Relaxed structures: MgF2

Biaxial strain was applied to MgF2 in the (001) plane. Positive strain is tensile. The atoms and the rest of the lattice relaxed, so that the only stress is the imposed one.

MgF2 (P42/mnm), relaxed in PBE (VASP):
{"group": "P4_2/mnm", "cell": {"a": 4.684, "c": 3.084}, "sites": [["F", "4f", 0.1966, 0.8034, 0.5], ["Mg", "2a", 0, 0, 0]]}

MgF2 (P42/mnm), -2% biaxial strain in the (001) plane, relaxed in PBE (VASP):
{"group": "P4_2/mnm", "cell": {"a": 4.59, "c": 3.125}, "sites": [["F", "4f", 0.1964, 0.8036, 0.5], ["Mg", "2a", 0, 0, 0]]}

MgF2 (P42/mnm), -1% biaxial strain in the (001) plane, relaxed in PBE (VASP):
{"group": "P4_2/mnm", "cell": {"a": 4.637, "c": 3.104}, "sites": [["F", "4f", 0.1966, 0.8034, 0.5], ["Mg", "2a", 0, 0, 0]]}

MgF2 (P42/mnm), +1% biaxial strain in the (001) plane, relaxed in PBE (VASP):
{"group": "P4_2/mnm", "cell": {"a": 4.731, "c": 3.066}, "sites": [["F", "4f", 0.1965, 0.8035, 0.5], ["Mg", "2a", 0, 0, 0]]}

MgF2 (P42/mnm), +2% biaxial strain in the (001) plane, relaxed in PBE (VASP):
{"group": "P4_2/mnm", "cell": {"a": 4.778, "c": 3.05}, "sites": [["F", "4f", 0.1961, 0.8039, 0.5], ["Mg", "2a", 0, 0, 0]]}

MgF2 (P42/mnm), +2% biaxial strain in the (001) plane, other dimensions held, relaxed in PBE (VASP):
{"group": "P4_2/mnm", "cell": {"a": 4.778, "c": 3.084}, "sites": [["F", "4f", 0.1957, 0.8043, 0.5], ["Mg", "2a", 0, 0, 0]]}
